Relaxed structures: Ba2InO3Br

In Ba2InO3Br, every In atom was replaced by Al or Ga. Each began in the structure of Ba2InO3Br, and the atoms and the lattice relaxed within its symmetry.

Ba2InO3Br (P4/nmm), relaxed in r2SCAN (VASP):
{"group": "P4/nmm", "origin": 2, "cell": {"a": 4.265, "c": 15.574}, "sites": [["Ba", "2c", 0.25, 0.25, 0.6618], ["Ba", "2c", 0.25, 0.25, 0.9087], ["Br", "2c", 0.25, 0.25, 0.4227], ["In", "2c", 0.25, 0.25, 0.2059], ["O", "2c", 0.25, 0.25, 0.0715], ["O", "4f", 0.25, 0.75, 0.2284]]}

Ba2InO3Br (P4/nmm), relaxed in PBEsol (VASP):
{"group": "P4/nmm", "origin": 2, "cell": {"a": 4.242, "c": 15.288}, "sites": [["Ba", "2c", 0.25, 0.25, 0.6595], ["Ba", "2c", 0.25, 0.25, 0.9077], ["Br", "2c", 0.25, 0.25, 0.424], ["In", "2c", 0.25, 0.25, 0.2077], ["O", "2c", 0.25, 0.25, 0.0709], ["O", "4f", 0.25, 0.75, 0.2308]]}

Ba2InO3Br (P4/nmm), relaxed in MS1 (VASP):
{"group": "P4/nmm", "origin": 2, "cell": {"a": 4.282, "c": 15.778}, "sites": [["Ba", "2c", 0.25, 0.25, 0.6655], ["Ba", "2c", 0.25, 0.25, 0.9101], ["Br", "2c", 0.25, 0.25, 0.4195], ["In", "2c", 0.25, 0.25, 0.2031], ["O", "2c", 0.25, 0.25, 0.0699], ["O", "4f", 0.25, 0.75, 0.2258]]}

Ba2AlO3Br (P4/nmm), relaxed in r2SCAN (VASP):
{"group": "P4/nmm", "origin": 2, "cell": {"a": 3.934, "c": 16.752}, "sites": [["Al", "2c", 0.25, 0.25, 0.1865], ["Ba", "2c", 0.25, 0.25, 0.6824], ["Ba", "2c", 0.25, 0.25, 0.9141], ["Br", "2c", 0.25, 0.25, 0.4139], ["O", "2c", 0.25, 0.25, 0.0797], ["O", "4f", 0.25, 0.75, 0.2075]]}

Ba2AlO3Br (P4/nmm), relaxed in PBEsol (VASP):
{"group": "P4/nmm", "origin": 2, "cell": {"a": 3.918, "c": 16.373}, "sites": [["Al", "2c", 0.25, 0.25, 0.1893], ["Ba", "2c", 0.25, 0.25, 0.679], ["Ba", "2c", 0.25, 0.25, 0.913], ["Br", "2c", 0.25, 0.25, 0.4163], ["O", "2c", 0.25, 0.25, 0.0794], ["O", "4f", 0.25, 0.75, 0.2104]]}

Ba2AlO3Br (P4/nmm), relaxed in MS1 (VASP):
{"group": "P4/nmm", "origin": 2, "cell": {"a": 3.947, "c": 17.16}, "sites": [["Al", "2c", 0.25, 0.25, 0.1825], ["Ba", "2c", 0.25, 0.25, 0.6891], ["Ba", "2c", 0.25, 0.25, 0.9155], ["Br", "2c", 0.25, 0.25, 0.4057], ["O", "2c", 0.25, 0.25, 0.0781], ["O", "4f", 0.25, 0.75, 0.2034]]}

Ba2GaO3Br (P4/nmm), relaxed in r2SCAN (VASP):
{"group": "P4/nmm", "origin": 2, "cell": {"a": 4.034, "c": 16.244}, "sites": [["Ba", "2c", 0.25, 0.25, 0.6741], ["Ba", "2c", 0.25, 0.25, 0.9105], ["Br", "2c", 0.25, 0.25, 0.419], ["Ga", "2c", 0.25, 0.25, 0.1923], ["O", "2c", 0.25, 0.25, 0.0768], ["O", "4f", 0.25, 0.75, 0.2145]]}

Ba2GaO3Br (P4/nmm), relaxed in PBEsol (VASP):
{"group": "P4/nmm", "origin": 2, "cell": {"a": 4.013, "c": 15.929}, "sites": [["Ba", "2c", 0.25, 0.25, 0.6718], ["Ba", "2c", 0.25, 0.25, 0.9098], ["Br", "2c", 0.25, 0.25, 0.4205], ["Ga", "2c", 0.25, 0.25, 0.1936], ["O", "2c", 0.25, 0.25, 0.076], ["O", "4f", 0.25, 0.75, 0.2164]]}

Ba2GaO3Br (P4/nmm), relaxed in MS1 (VASP):
{"group": "P4/nmm", "origin": 2, "cell": {"a": 4.06, "c": 16.647}, "sites": [["Ba", "2c", 0.25, 0.25, 0.6826], ["Ba", "2c", 0.25, 0.25, 0.9125], ["Br", "2c", 0.25, 0.25, 0.4097], ["Ga", "2c", 0.25, 0.25, 0.1858], ["O", "2c", 0.25, 0.25, 0.074], ["O", "4f", 0.25, 0.75, 0.2084]]}

Ba2GaO3Br (P4/nmm), held on the lattice of Ba2InO3Br, relaxed in r2SCAN (VASP):
{"group": "P4/nmm", "origin": 2, "cell": {"a": 4.265, "c": 15.579}, "sites": [["Ba", "2c", 0.25, 0.25, 0.6718], ["Ba", "2c", 0.25, 0.25, 0.9077], ["Br", "2c", 0.25, 0.25, 0.4147], ["Ga", "2c", 0.25, 0.25, 0.1947], ["O", "2c", 0.25, 0.25, 0.0763], ["O", "4f", 0.25, 0.75, 0.2164]]}

Ba2GaO3Br (P4/nmm), held on the lattice of Ba2InO3Br, relaxed in PBEsol (VASP):
{"group": "P4/nmm", "origin": 2, "cell": {"a": 4.242, "c": 15.288}, "sites": [["Ba", "2c", 0.25, 0.25, 0.67], ["Ba", "2c", 0.25, 0.25, 0.907], ["Br", "2c", 0.25, 0.25, 0.4152], ["Ga", "2c", 0.25, 0.25, 0.1969], ["O", "2c", 0.25, 0.25, 0.0761], ["O", "4f", 0.25, 0.75, 0.2184]]}

Ba2GaO3Br (P4/nmm), held on the lattice of Ba2InO3Br, relaxed in MS1 (VASP):
{"group": "P4/nmm", "origin": 2, "cell": {"a": 4.282, "c": 15.777}, "sites": [["Ba", "2c", 0.25, 0.25, 0.6767], ["Ba", "2c", 0.25, 0.25, 0.9089], ["Br", "2c", 0.25, 0.25, 0.41], ["Ga", "2c", 0.25, 0.25, 0.1904], ["O", "2c", 0.25, 0.25, 0.0742], ["O", "4f", 0.25, 0.75, 0.2125]]}
